Tetragonal V3W2Al from first principles

The starting structure is a calculated one from the Alexandria database (agm003439003).

The DFT code relaxed the cell in r2SCAN, with the DFT code's soft PAW datasets, plane waves to 500 eV, Gaussian smearing of 0.1 eV. A copy was also relaxed with the hybrid HSE06.

Computing times, on virtual CPUs of a shared AMD EPYC server
Method | k-points | One run
r2SCAN | 12×12×4 | 37 s on 1 CPU
r2SCAN+SOC | 12×12×4 | 81 s on 4 CPUs
HSE06 | 10×10×3 | 46 s on 2 CPUs
HISS | 10×10×3 | 65 s on 2 CPUs
One run is the wall time to compute the 6-atom cell from scratch, at fixed geometry with those k-points, plus any analysis of its bands, orbitals and charges, which differs between methods.

The plasma energy is the unscreened one, from the bands' slopes on the Fermi surface, which was sampled on a fine grid of its own, and not on the k-mesh. It is not the plasmon's energy, which is shifted by transitions between bands. Among metals that have been measured, Drude fits to optical data mostly come within 10% of such values for simple and noble metals. They are up to about 40% lower for transition metals and their compounds, and lower still for strongly correlated ones. The mean over directions is a root mean square. Spin-orbit coupling can matter with W: in tests on metals with 5d elements, it lowered the plasma energy by 5% typically and 17% at most. The resistivity is only the part that phonons cause in a perfect, ordered crystal, by the Boltzmann equation with harmonic phonons and no thermal expansion. In tests, half of 74 compounds measured 1.1 to 2 times r2SCAN's value, or 1.2 to 2.1 times PBEsol's, in part from their defects. A quarter measured more, carbides often several times as much, and a few about a third less than was computed. Spin-orbit coupling is left out, and can matter with W: in tests with Ta, W, Re, Ir and Pt, leaving it out put the resistivity 4 to 36% low. The mean over directions is the inverse of the mean conductivity, and is near a polycrystal's value. HSE06 tends to make a metal's bands too wide and its moments too large, so a GGA is often nearer to measurement.

Method | Formation energy (eV/atom) | Volume per atom (Å³) | Resistivity from phonons at 300 K (mean over directions), in μΩ cm | Drude plasma energy (mean over directions), in eV
r2SCAN | −0.145 | 14.41 | 39.7 | 3.03
HSE06 | −0.160 | 14.27 | n/a | n/a

It has no band gap in r2SCAN, and the states at the Fermi level are mainly V d. It has none in HSE06 or HISS either.

At 0 K, r2SCAN finds no imaginary vibration in a supercell of 192 atoms.

The crystal is tetragonal (P4/mmm). Its primitive cell in POSCAR format:
V3W2Al
1.0
3.1235 0 0
0 3.1235 0
0 0 8.8612
Al V W
1 3 2
Direct
0.5 0.5 0.5
0 0 0
0 0 0.3304
0 0 0.6696
0.5 0.5 0.1737
0.5 0.5 0.8263